Relaxed structures: LaFeIn5

One point defect at a time was put into LaFeIn5: La-on-In antisite (12-fold site); La interstitial; H interstitial. The perfect cell has 28 atoms. Its lattice was held, and the atoms relaxed.

LaFeIn5 (P4/mmm), spin-polarized, not the ground state, relaxed in PBEsol:
{"group": "P4/mmm", "cell": {"a": 4.617, "c": 7.579}, "sites": [["Fe", "1b", 0, 0, 0.5], ["In", "1c", 0.5, 0.5, 0], ["In", "4i", 0, 0.5, 0.3114], ["La", "1a", 0, 0, 0]]}

A neutral La-on-In antisite (12-fold site) in LaFeIn5 (P4/mmm), 28-atom cell, spin-polarized, not the ground state, relaxed in PBEsol:
{"group": "I4/mmm", "cell": {"a": 9.234, "c": 15.158}, "sites": [["Fe", "8f", 0.25, 0.25, 0.25], ["In", "2a", 0, 0, 0], ["In", "4c", 0, 0.5, 0], ["In", "16n", 0, 0.25, 0.3449], ["In", "16n", 0, 0.2522, 0.1565], ["La", "2b", 0, 0, 0.5], ["La", "8h", 0.2432, 0.2432, 0]]}

A neutral La interstitial in LaFeIn5 (P4/mmm), 28-atom cell, spin-polarized, not the ground state, relaxed in PBEsol:
{"group": "I4mm", "cell": {"a": 9.234, "c": 15.158}, "sites": [["Fe", "8c", 0.2462, 0.2462, 0.4992], ["In", "2a", 0, 0, 0.2543], ["In", "2a", 0, 0, 0.7633], ["In", "4b", 0, 0.5, 0.2636], ["In", "8d", 0, 0.2298, 0.0896], ["In", "8d", 0, 0.2479, 0.9029], ["In", "8d", 0, 0.2577, 0.4006], ["In", "8d", 0, 0.3243, 0.5917], ["La", "2a", 0, 0, 0.5489], ["La", "8c", 0.2466, 0.2466, 0.7444]]}

A neutral H interstitial in LaFeIn5 (P4/mmm), 28-atom cell, spin-polarized, not the ground state, relaxed in PBEsol (doubtful):
{"group": "Fmm2", "cell": {"a": 13.059, "b": 15.158, "c": 13.059}, "sites": [["Fe", "4a", 0, 0, 0.2551], ["Fe", "4a", 0, 0, 0.7459], ["Fe", "8d", 0.2478, 0, 0.004], ["H", "4a", 0, 0, 0.6278], ["In", "8b", 0.25, 0.25, 0.2553], ["In", "8c", 0, 0.2483, 0.5048], ["In", "16e", 0.1227, 0.0947, 0.1285], ["In", "16e", 0.1235, 0.0942, 0.8784], ["In", "16e", 0.1253, 0.0943, 0.38], ["In", "16e", 0.1328, 0.0967, 0.6321], ["La", "8b", 0.25, 0.25, 0.0038], ["La", "8c", 0, 0.2498, 0.2546]]}
